Relaxed structures: Mg3Hf2TiN6

One point defect at a time was put into Mg3Hf2TiN6: Mg vacancy (site 2 of 2); Mg-on-Hf antisite. The perfect cell has 36 atoms. Its lattice was held, and the atoms relaxed.

Mg3Hf2TiN6 (C2/m), relaxed in r2SCAN:
{"group": "C2/m", "cell": {"a": 13.596, "b": 3.129, "c": 6.229, "beta": 102.96}, "sites": [["Hf", "4i", 0.1648, 0.5, 0.828], ["Mg", "2a", 0, 0, 0], ["Mg", "4i", 0.1629, 0.5, 0.3324], ["N", "4i", 0.0021, 0.5, 0.7326], ["N", "4i", 0.1592, 0, 0.5844], ["N", "4i", 0.1681, 0, 0.0772], ["Ti", "2c", 0, 0, 0.5]]}

Mg3Hf2TiN6 (C2/m), relaxed in PBEsol:
{"group": "C2/m", "cell": {"a": 13.552, "b": 3.119, "c": 6.211, "beta": 102.98}, "sites": [["Hf", "4i", 0.1648, 0.5, 0.828], ["Mg", "2a", 0, 0, 0], ["Mg", "4i", 0.1633, 0.5, 0.3326], ["N", "4i", 0.002, 0.5, 0.7319], ["N", "4i", 0.1592, 0, 0.5844], ["N", "4i", 0.1682, 0, 0.0773], ["Ti", "2c", 0, 0, 0.5]]}

A neutral Mg vacancy (site 2 of 2) in Mg3Hf2TiN6 (C2/m), 36-atom cell, relaxed in r2SCAN:
35
Lattice="1.3999 3.1287 -6.0696 -6.7981 -1.5644 -0.0032 -1.3999 6.2575 6.0696" pbc="T T T"
Mg -3.635 3.12 -4.054
N -1.338 3.199 -3.595
Ti 0.637 3.069 -2.961
N -4.168 1.568 -2.557
N -4.033 4.697 -2.533
Mg -1.749 4.657 -2.043
N -6.326 -0.012 -1.631
N -6.406 3.118 -1.624
Hf -4.218 0.015 -1.077
Hf -4.285 3.11 -1.089
Hf -4.318 6.266 -1.048
N -2.181 6.258 -0.458
N -2.182 -0.076 -0.389
N -2.202 3.199 -0.437
Mg -0.007 3.11 -0.051
Mg -0.019 0.027 -0.015
Mg -0.008 6.254 0.007
N -4.594 1.571 0.437
N -4.63 4.695 0.465
N -4.633 7.817 0.481
Hf -2.441 1.564 0.968
Hf -2.482 4.697 1.033
Hf -2.528 7.83 1.144
N -0.384 1.626 1.576
N -0.392 4.664 1.616
N -0.427 7.799 1.657
Mg -5.045 3.134 2.006
Mg -5.066 6.265 2.036
N -2.72 3.126 2.527
N -2.715 6.193 2.518
Ti -0.698 3.122 2.968
Ti -0.785 6.307 3.101
N -5.4 4.69 3.554
Mg -3.141 4.712 4.082
N -7.797 3.146 4.464

A neutral Mg vacancy (site 2 of 2) in Mg3Hf2TiN6 (C2/m), 36-atom cell, relaxed in PBEsol:
35
Lattice="1.3968 3.1186 -6.0514 -6.7762 -1.5593 -0.0016 -1.3968 6.2373 6.0514" pbc="T T T"
N 1.012 4.73 -4.471
Mg -3.618 3.109 -4.037
N -1.329 3.183 -3.579
Ti 0.635 3.067 -2.962
N -4.15 1.563 -2.545
N -4.021 4.682 -2.523
Mg -1.747 4.645 -2.035
N -6.31 -0.013 -1.633
N -6.384 3.113 -1.624
Hf -4.211 0.016 -1.071
Hf -4.27 3.099 -1.082
Hf -4.303 6.245 -1.043
N -2.176 6.239 -0.457
N -2.178 -0.071 -0.393
N -2.195 3.182 -0.437
Mg -0.008 3.098 -0.051
Mg -0.02 0.025 -0.016
Mg -0.006 6.233 0.008
N -4.583 1.564 0.439
N -4.613 4.679 0.465
N -4.617 7.792 0.479
Hf -2.435 1.56 0.969
Hf -2.473 4.682 1.033
Hf -2.517 7.803 1.136
N -0.393 4.65 1.615
N -0.424 7.776 1.65
Mg -5.025 3.122 2.002
Mg -5.041 6.247 2.033
N -2.715 3.116 2.52
N -2.707 6.179 2.512
Ti -0.697 3.115 2.972
Ti -0.774 6.288 3.086
N -5.391 4.674 3.542
Mg -3.137 4.698 4.067
N -7.772 3.129 4.443

A neutral Mg-on-Hf antisite in Mg3Hf2TiN6 (C2/m), 36-atom cell, relaxed in r2SCAN:
36
Lattice="1.3999 3.1287 -6.0696 -6.7981 -1.5644 -0.0032 -1.3999 6.2575 6.0696" pbc="T T T"
N 0.997 4.655 -4.468
Mg -3.637 3.096 -4.068
N -1.324 3.162 -3.518
Ti 0.643 3.112 -3.079
N -4.016 1.575 -2.519
N -4.065 4.692 -2.532
Mg -1.761 1.564 -2.059
Mg -1.744 4.698 -2.015
N -6.398 -0.004 -1.652
N -6.39 3.124 -1.612
Hf -4.322 3.123 -1.059
Hf -4.282 -0.023 -1.026
Hf -4.295 6.29 -1.015
N -2.18 0.03 -0.498
N -2.177 3.13 -0.464
N -2.182 6.216 -0.497
Mg -0.004 3.115 0.001
Mg -0.025 6.267 0.017
Mg -0.032 9.343 0.001
N -4.675 7.819 0.439
N -4.624 1.558 0.468
N -4.61 4.69 0.481
Hf -2.469 1.527 1.035
Hf -2.481 4.737 1.039
Mg -2.497 7.825 1.022
N -0.395 4.685 1.623
N -7.176 6.242 1.657
Mg -5.043 3.138 2.028
Mg -5.006 6.287 2.026
N -2.738 3.128 2.518
N -2.72 6.237 2.549
Ti -0.754 6.373 2.974
Ti -0.712 3.194 3.076
N -5.417 4.693 3.56
Mg -3.155 4.693 4.085
N -7.804 3.06 4.466

A neutral Mg-on-Hf antisite in Mg3Hf2TiN6 (C2/m), 36-atom cell, relaxed in PBEsol:
36
Lattice="1.3968 3.1186 -6.0514 -6.7762 -1.5593 -0.0016 -1.3968 6.2373 6.0514" pbc="T T T"
N 0.995 4.661 -4.444
Mg -3.618 3.089 -4.053
N -1.323 3.148 -3.507
Ti 0.653 3.07 -3.07
Ti 0.687 6.267 -2.989
N -4.012 1.568 -2.511
N -4.051 4.676 -2.522
Mg -1.756 1.561 -2.052
Mg -1.744 4.681 -2.01
N -6.375 0.005 -1.646
N -6.369 3.132 -1.609
Hf -4.308 3.112 -1.052
Hf -4.27 -0.024 -1.021
Hf -4.284 6.267 -1.015
N -2.173 0.034 -0.497
N -2.172 3.122 -0.462
N -2.176 6.199 -0.496
Mg -0.005 3.113 0.001
Mg -0.025 6.255 0.018
Mg -0.03 9.323 -0.001
N -4.661 7.795 0.439
N -4.608 1.556 0.468
N -4.596 4.677 0.479
Hf -2.461 1.521 1.037
Hf -2.472 4.718 1.035
Mg -2.489 7.798 1.02
N -0.395 4.683 1.622
N -7.154 6.231 1.66
Mg -5.023 3.126 2.023
Mg -4.987 6.264 2.02
N -2.729 3.117 2.509
N -2.711 6.212 2.543
Ti -0.748 6.315 2.972
N -5.406 4.677 3.549
Mg -3.149 4.675 4.071
N -7.777 3.07 4.442
